Monoclinic Pd4BC from first principles

The starting structure is that of Pd2B (Pnnm), with half of the B replaced by C in one ordered arrangement.

Method
PBEsol: plane-wave DFT (VASP), gave the structure
MACE-MPA-0: machine-learned potential, relaxed for itself

Computing times, on virtual CPUs of a shared server
Method | k-points | One run
PBEsol (VASP) | 9×12×7 | 2.7 min on 1 CPU
rSCAN (VASP) | 9×12×7 | 4.2 min on 2 CPUs
MACE-MPA-0 | n/a | under 1 s on 1 CPU
One run is the wall time to compute the 6-atom cell from scratch, at fixed geometry with those k-points, plus any analysis of its bands, orbitals and charges, which differs between methods.

The density of states is a broadened average over interpolated bands, and can be 20% or more from the value at the Fermi level itself. The formation energy's elemental references include diamond-cubic C.

Structure
Monoclinic, P2/m (No. 10), with a = 4.523 Å, b = 3.128 Å, c = 5.218 Å, β = 90.0°
B 1a (0, 0, 0)
C 1h (1/2, 1/2, 1/2)
Pd 2n (0.760, 1/2, 0.169), 2m (0.263, 0, 0.337)

Stability
At 0 K, MACE-MPA-0 finds no imaginary vibration in a supercell of 48 atoms. In PBEsol it is unstable against its elements.

Properties
Formation energy (eV/atom): PBEsol gives 0.023, MACE-MPA-0 gives 0.116
Volume per atom (Å³): PBEsol gives 12.30, MACE-MPA-0 gives 13.10
Bulk modulus (GPa): MACE-MPA-0 gives 159
Density of states at E_F (states/eV per atom): PBEsol gives 0.24

It has no band gap in PBEsol.